Computed properties of HfMoSe3Te (Pm)

This crystal was modelled from HfTaSe3Te (Pm; itself made from HfSe2 by substitution) by replacing Ta by Mo.

How was it computed?
We optimised the atoms and lattice with plane-wave r2SCAN+rVV10 in our DFT code, keeping the symmetry. We then ran the hybrid HSE06 (our DFT code) on the result.

Computing times, on virtual CPUs of a shared AMD EPYC server
Method | k-points | One run
r2SCAN+rVV10 (our DFT code) | 5×8×3 | 3.3 min on 8 CPUs
r2SCAN+rVV10 (VASP) | 5×8×3 | not given
HSE03 (our DFT code) | 3×5×1 | 4.1 min on 2 CPUs
HSE06 (our DFT code) | 5×8×3 | 6.9 min on 16 CPUs
PBEsol+DMFT (w2dynamics) | 10×6×4 | not given
One run is the wall time to compute the 12-atom cell from scratch, at fixed geometry with those k-points, plus any analysis of its bands, orbitals and charges, which differs between methods. DMFT's k-points and times are for primitive cells, which can have fewer atoms, and one run covers its bands and all the iterations of its loop.

A machine-learned potential finds that this structure, once disturbed, distorts and gains at least 38 meV per atom. r2SCAN+rVV10 tends to overstate a metal's moments. HSE06 tends to make a metal's bands too wide and its moments too large, so a GGA is often nearer to measurement. The density of states is a broadened average over interpolated bands, and can be 20% or more from the value at the Fermi level itself. Bulk HfMoSe3Te was computed with parallel spins. At its relaxed geometry under rVV10, the lower of two antiparallel starts ends within 15 meV per magnetic atom, so the true order is left open. That test may not hold for r2SCAN+rVV10, which finds much larger moments.

What does the calculation predict?
Property | Method and value
Formation energy (eV/atom) | r2SCAN+rVV10 gives −0.856
Spin moment per atom (μB) | r2SCAN+rVV10 gives 0.34, HSE06 gives 0.35
Volume per atom (Å³) | r2SCAN+rVV10 gives 24.81
Density of states within 0.4 eV of E_F (states/eV per atom) | r2SCAN+rVV10 gives 0.36, HSE06 gives 0.23

It has no band gap in r2SCAN+rVV10, and the states at the Fermi level are mainly Mo d and Se p. It has none in HSE06 either. rVV10 in our DFT code disagrees on the density of states within 0.4 eV of E_F, giving 0.61 states/eV per atom. Dynamical mean-field theory (PBEsol+DMFT in w2dynamics; U = 3.2 eV and J = 0.53 eV on Mo d; a static U of 3 eV on Se p and 2 eV on Te p) describes the paramagnet at 600 K. Such results depend on U and J, and some true Mott insulators stay metals. The paramagnet is a bad metal, in which d electrons of Mo scatter too strongly to form quasiparticles, so it has no mass enhancement. It has unscreened d moments of up to 1.8 μB.

Where are the atoms?
Monoclinic, Pm (No. 6), with a = 6.297 Å, b = 3.755 Å, c = 12.593 Å, β = 90.4°
Se 1b (0.155, 1/2, 0.6322), 1a (0.329, 0, 0.8694), 1b (0.157, 1/2, 0.1145), 1a (0.673, 0, 0.6367), 1b (0.843, 1/2, 0.8735), 1a (0.670, 0, 0.1179)
Te 1a (0.333, 0, 0.3660), 1b (0.840, 1/2, 0.3697)
Hf 1b (0.499, 1/2, 0.9935), 1b (0.499, 1/2, 0.5198)
Mo 1a (0.000, 0, 0.9940), 1a (0.002, 0, 0.5126)